Computed properties of CsLi2BiBr6 (R-3)

The starting structure is a calculated one from the Alexandria database (agm004955740).

The geometry is from HSE06 (our DFT code, 420 eV cutoff) under symmetry constraints. Values from r2SCAN (our DFT code), the machine-learned potential PET-OMat-S+D3(BJ) and r2SCAN+rVV10 (our DFT code) follow a separate relaxation.

Computing times, on virtual CPUs of a shared AMD EPYC server
Method | k-points | One run
HSE06 (our DFT code) | 4×4×4 | 67 s on 2 CPUs
HSE06 (VASP) | 2×2×2 | not given
r2SCAN (our DFT code) | 4×4×4 | 42 s on 1 CPU
r2SCAN+rVV10 (our DFT code) | 4×4×4 | 25 s on 1 CPU
r2SCAN-L (VASP) | 4×4×4 | not given
HISS (our DFT code) | 2×2×2 | 49 s on 1 CPU
PET-OMat-S+D3(BJ) | n/a | under 1 s on 1 CPU
One run is the wall time to compute the 10-atom cell from scratch, at fixed geometry with those k-points, plus any analysis of its bands, orbitals and charges, which differs between methods. Semilocal runs correct the energies, forces and stresses of HSE06 (VASP) and HISS (our DFT code) for a coarse k-mesh, and a single run's time leaves them out.

Spin-orbit coupling is left out of the properties listed below, though the crystal holds Bi. The formation energy's elemental references include the Br2 molecule.

The crystal is trigonal (R-3). Its primitive cell in POSCAR format:
CsLi2BiBr6
1.0
-7.0392 0 0
-3.5196 6.0962 0
3.5196 -2.0321 -8.76
Li Br Cs Bi
2 6 1 1
Direct
0.1697 0.1697 0.5091
0.8303 0.8303 0.4909
0.0981 0.443 0.3227
0.9019 0.557 0.6773
0.7815 0.0981 0.3227
0.2185 0.9019 0.6773
0.443 0.7815 0.3227
0.557 0.2185 0.6773
0 0 0
0.5 0.5 0.5

Cs has 6 Br at 3.66 Å; Li has 6 Br at 2.74 to 2.84 Å; Bi has 6 Br at 2.86 Å.

At 0 K, PBEsol in our DFT code finds no imaginary vibration at the zone centre.

Property | HSE06 | r2SCAN | PET-OMat-S+D3(BJ) | r2SCAN+rVV10
Band gap (eV) | 4.22 | 3.79 | n/a | 3.78
Formation energy (eV/atom) | −1.449 | −1.568 | −1.542 | −1.622
Volume per atom (Å³) | 37.59 | 37.35 | 35.84 | 36.07
Bulk modulus (GPa) | n/a | n/a | 13 | n/a
Harmonic-mean electron mass (m_e) | n/a | 0.874 | n/a | 0.809
Harmonic-mean hole mass (m_e) | n/a | 2.31 | n/a | 2.16
Shear modulus (GPa) | n/a | n/a | 6 | n/a

In HSE06 the gap is indirect; the conduction edge is mainly Bi p and Br p.